Relaxed structures: Ru2GeSi

Films of Ru2GeSi with (001) faces were cut to different thicknesses. Each has the bulk's composition, and bare surfaces. The in-plane lattice was held at the bulk's, and all atoms relaxed.

The (001) surface of Ru2GeSi (P21), 4.8 Å film, relaxed in PBE (Quantum ESPRESSO):
8
Lattice="4.8064 0 0 0 4.8155 0 0 0 16.9672" pbc="T T F"
Ge 0.871 2.866 6.613
Ru 1.657 0.453 6.988
Si 3.324 1.969 7.786
Ru 4.009 4.343 7.876
Ru 0.708 1.935 9.092
Si 1.393 4.376 9.181
Ru 3.06 2.861 9.979
Ge 3.846 0.459 10.355

The (001) surface of Ru2GeSi (P21), 9.7 Å film, relaxed in PBE (Quantum ESPRESSO):
16
Lattice="4.8064 0 0 0 4.8155 0 0 0 21.7927" pbc="T T F"
Ge 0.91 2.915 6.537
Ru 1.681 0.527 6.869
Ru 4.085 4.244 7.933
Si 3.196 1.971 8.003
Si 1.522 4.373 8.988
Ru 0.574 1.861 9.089
Ru 2.952 2.948 10.284
Ge 3.918 0.422 10.407
Ge 0.71 2.829 11.386
Ru 1.676 0.54 11.508
Ru 4.054 4.269 12.704
Si 3.107 1.965 12.804
Si 1.432 4.379 13.79
Ru 0.543 1.837 13.86
Ru 2.947 2.934 14.924
Ge 3.718 0.508 15.256

The (001) surface of Ru2GeSi (P21), 14.5 Å film, relaxed in PBE (Quantum ESPRESSO):
24
Lattice="4.8064 0 0 0 4.8155 0 0 0 26.6181" pbc="T T F"
Ge 0.896 2.923 6.526
Ru 1.674 0.54 6.852
Ru 4.093 4.241 7.937
Si 3.192 1.972 8.004
Si 1.533 4.382 8.97
Ru 0.567 1.854 9.094
Ru 2.941 2.966 10.287
Ge 3.923 0.423 10.434
Ge 0.695 2.828 11.36
Ru 1.688 0.56 11.515
Ru 4.051 4.219 12.743
Si 3.059 1.984 12.895
Si 1.481 4.392 13.723
Ru 0.488 1.812 13.875
Ru 2.852 2.967 15.103
Ge 3.844 0.42 15.259
Ge 0.616 2.831 16.184
Ru 1.599 0.558 16.332
Ru 3.973 4.262 17.524
Si 3.007 1.975 17.648
Si 1.348 4.379 18.614
Ru 0.446 1.834 18.681
Ru 2.865 2.948 19.766
Ge 3.643 0.515 20.092
